Relaxed structures: CdMn3S4

In CdMn3S4 at 1.5 GPa, every Cd atom was replaced by Mg, Zn or Hg. Each began in the structure of CdMn3S4, and the atoms and the lattice relaxed at 1.5 GPa within its symmetry.

MgMn3S4 (P-3m1), at 1.5 GPa, spin-polarized, relaxed in PBE (VASP):
{"group": "P-3m1", "cell": {"a": 3.583, "c": 11.979}, "sites": [["Mg", "1a", 0, 0, 0], ["Mn", "1b", 0, 0, 0.5], ["Mn", "2c", 0, 0, 0.2565], ["S", "2d", "1/3", "2/3", 0.3781], ["S", "2d", "1/3", "2/3", 0.8709]]}

ZnMn3S4 (P-3m1), at 1.5 GPa, spin-polarized, relaxed in PBE (VASP):
{"group": "P-3m1", "cell": {"a": 3.57, "c": 11.843}, "sites": [["Mn", "1b", 0, 0, 0.5], ["Mn", "2c", 0, 0, 0.2534], ["S", "2d", "1/3", "2/3", 0.3765], ["S", "2d", "1/3", "2/3", 0.8752], ["Zn", "1a", 0, 0, 0]]}

HgMn3S4 (P-3m1), at 1.5 GPa, spin-polarized, relaxed in PBE (VASP):
{"group": "P-3m1", "cell": {"a": 3.285, "c": 14.648}, "sites": [["Hg", "1a", 0, 0, 0], ["Mn", "1b", 0, 0, 0.5], ["Mn", "2c", 0, 0, 0.3017], ["S", "2d", "1/3", "2/3", 0.3993], ["S", "2d", "1/3", "2/3", 0.7876]]}
